Relaxed structures: AlPS4

Biaxial strain was applied to AlPS4 in the (001) plane. Positive strain is tensile. Indices refer to the conventional cell of the ordered crystal (I-4). The atoms and the rest of the lattice relaxed, so that the only stress is the imposed one.

AlPS4 (I-4), relaxed in OFR2 (VASP):
{"group": "I-4", "cell": {"a": 5.515, "c": 8.677}, "sites": [["Al", "2a", 0, 0, 0], ["P", "2d", 0, 0.5, 0.75], ["S", "8g", 0.2204, 0.2714, 0.6256]]}

AlPS4 (I-4), relaxed in rSCAN (VASP):
{"group": "I-4", "cell": {"a": 5.583, "c": 8.701}, "sites": [["Al", "2a", 0, 0, 0], ["P", "2d", 0, 0.5, 0.75], ["S", "8g", 0.2199, 0.7207, 0.8739]]}

AlPS4 (I-4), relaxed in LDA (SIESTA):
{"group": "I-4", "cell": {"a": 5.35, "c": 8.724}, "sites": [["Al", "2a", 0, 0, 0], ["P", "2d", 0, 0.5, 0.75], ["S", "8g", 0.218, 0.2549, 0.6245]]}

AlPS4 (I-4), +0.5% biaxial strain in the (001) plane, relaxed in r2SCAN (VASP):
{"group": "I-4", "cell": {"a": 5.618, "c": 8.662}, "sites": [["Al", "2a", 0, 0, 0], ["P", "2d", 0, 0.5, 0.75], ["S", "8g", 0.2184, 0.7207, 0.8741]]}

AlPS4 (I-4), +0.5% biaxial strain in the (001) plane, relaxed in PBEsol (GPAW):
{"group": "I-4", "cell": {"a": 5.55, "c": 8.561}, "sites": [["Al", "2a", 0, 0, 0], ["P", "2d", 0, 0.5, 0.75], ["S", "8g", 0.2188, 0.2708, 0.6247]]}

AlPS4 (I-4), +0.5% biaxial strain in the (001) plane, relaxed in OFR2 (VASP):
{"group": "I-4", "cell": {"a": 5.542, "c": 8.628}, "sites": [["Al", "2a", 0, 0, 0], ["P", "2d", 0, 0.5, 0.75], ["S", "8g", 0.2204, 0.2728, 0.6253]]}

AlPS4 (I-4), +0.5% biaxial strain in the (001) plane, relaxed in rSCAN (VASP):
{"group": "I-4", "cell": {"a": 5.61, "c": 8.655}, "sites": [["Al", "2a", 0, 0, 0], ["P", "2d", 0, 0.5, 0.75], ["S", "8g", 0.2184, 0.7207, 0.8742]]}

AlPS4 (I-4), +0.5% biaxial strain in the (001) plane, relaxed in LDA (SIESTA):
{"group": "I-4", "cell": {"a": 5.377, "c": 8.669}, "sites": [["Al", "2a", 0, 0, 0], ["P", "2d", 0, 0.5, 0.75], ["S", "8g", 0.2181, 0.2563, 0.6243]]}

AlPS4 (I-4), +1% biaxial strain in the (001) plane, relaxed in r2SCAN (VASP):
{"group": "I-4", "cell": {"a": 5.646, "c": 8.615}, "sites": [["Al", "2a", 0, 0, 0], ["P", "2d", 0, 0.5, 0.75], ["S", "8g", 0.2169, 0.7207, 0.8743]]}

AlPS4 (I-4), +1% biaxial strain in the (001) plane, relaxed in PBEsol (GPAW):
{"group": "I-4", "cell": {"a": 5.578, "c": 8.513}, "sites": [["Al", "2a", 0, 0, 0], ["P", "2d", 0, 0.5, 0.75], ["S", "8g", 0.2188, 0.2722, 0.6244]]}

AlPS4 (I-4), +1% biaxial strain in the (001) plane, relaxed in OFR2 (VASP):
{"group": "I-4", "cell": {"a": 5.57, "c": 8.579}, "sites": [["Al", "2a", 0, 0, 0], ["P", "2d", 0, 0.5, 0.75], ["S", "8g", 0.2204, 0.2743, 0.6251]]}

AlPS4 (I-4), +1% biaxial strain in the (001) plane, relaxed in rSCAN (VASP):
{"group": "I-4", "cell": {"a": 5.638, "c": 8.608}, "sites": [["Al", "2a", 0, 0, 0], ["P", "2d", 0, 0.5, 0.75], ["S", "8g", 0.217, 0.7206, 0.8744]]}

AlPS4 (I-4), +1% biaxial strain in the (001) plane, relaxed in LDA (SIESTA):
{"group": "I-4", "cell": {"a": 5.403, "c": 8.615}, "sites": [["Al", "2a", 0, 0, 0], ["P", "2d", 0, 0.5, 0.75], ["S", "8g", 0.2181, 0.2576, 0.6241]]}

AlPS4 (I-4), +1.5% biaxial strain in the (001) plane, relaxed in r2SCAN (VASP):
{"group": "I-4", "cell": {"a": 5.674, "c": 8.568}, "sites": [["Al", "2a", 0, 0, 0], ["P", "2d", 0, 0.5, 0.75], ["S", "8g", 0.2155, 0.7206, 0.8746]]}

AlPS4 (I-4), +1.5% biaxial strain in the (001) plane, relaxed in PBEsol (GPAW):
{"group": "I-4", "cell": {"a": 5.606, "c": 8.464}, "sites": [["Al", "2a", 0, 0, 0], ["P", "2d", 0, 0.5, 0.75], ["S", "8g", 0.2188, 0.2737, 0.6242]]}

AlPS4 (I-4), +1.5% biaxial strain in the (001) plane, relaxed in OFR2 (VASP):
{"group": "I-4", "cell": {"a": 5.597, "c": 8.531}, "sites": [["Al", "2a", 0, 0, 0], ["P", "2d", 0, 0.5, 0.75], ["S", "8g", 0.2204, 0.2757, 0.6249]]}

AlPS4 (I-4), +1.5% biaxial strain in the (001) plane, relaxed in rSCAN (VASP):
{"group": "I-4", "cell": {"a": 5.666, "c": 8.562}, "sites": [["Al", "2a", 0, 0, 0], ["P", "2d", 0, 0.5, 0.75], ["S", "8g", 0.2155, 0.7206, 0.8747]]}

AlPS4 (I-4), +1.5% biaxial strain in the (001) plane, relaxed in LDA (SIESTA):
{"group": "I-4", "cell": {"a": 5.43, "c": 8.561}, "sites": [["Al", "2a", 0, 0, 0], ["P", "2d", 0, 0.5, 0.75], ["S", "8g", 0.2181, 0.259, 0.6239]]}

AlPS4 (I-4), +1.5% biaxial strain in the (001) plane, other dimensions held, relaxed in r2SCAN (VASP):
{"group": "I-4", "cell": {"a": 5.674, "c": 8.709}, "sites": [["Al", "2a", 0, 0, 0], ["P", "2d", 0, 0.5, 0.75], ["S", "8g", 0.2138, 0.7211, 0.8739]]}

AlPS4 (I-4), +1.5% biaxial strain in the (001) plane, other dimensions held, relaxed in PBEsol (GPAW):
{"group": "I-4", "cell": {"a": 5.606, "c": 8.611}, "sites": [["Al", "2a", 0, 0, 0], ["P", "2d", 0, 0.5, 0.75], ["S", "8g", 0.2195, 0.2756, 0.625]]}

AlPS4 (I-4), +1.5% biaxial strain in the (001) plane, other dimensions held, relaxed in OFR2 (VASP):
{"group": "I-4", "cell": {"a": 5.597, "c": 8.677}, "sites": [["Al", "2a", 0, 0, 0], ["P", "2d", 0, 0.5, 0.75], ["S", "8g", 0.2209, 0.2774, 0.6256]]}

AlPS4 (I-4), +1.5% biaxial strain in the (001) plane, other dimensions held, relaxed in rSCAN (VASP):
{"group": "I-4", "cell": {"a": 5.666, "c": 8.702}, "sites": [["Al", "2a", 0, 0, 0], ["P", "2d", 0, 0.5, 0.75], ["S", "8g", 0.2138, 0.7212, 0.8739]]}

AlPS4 (I-4), +1.5% biaxial strain in the (001) plane, other dimensions held, relaxed in LDA (SIESTA):
{"group": "I-4", "cell": {"a": 5.43, "c": 8.723}, "sites": [["Al", "2a", 0, 0, 0], ["P", "2d", 0, 0.5, 0.75], ["S", "8g", 0.2187, 0.2609, 0.6246]]}
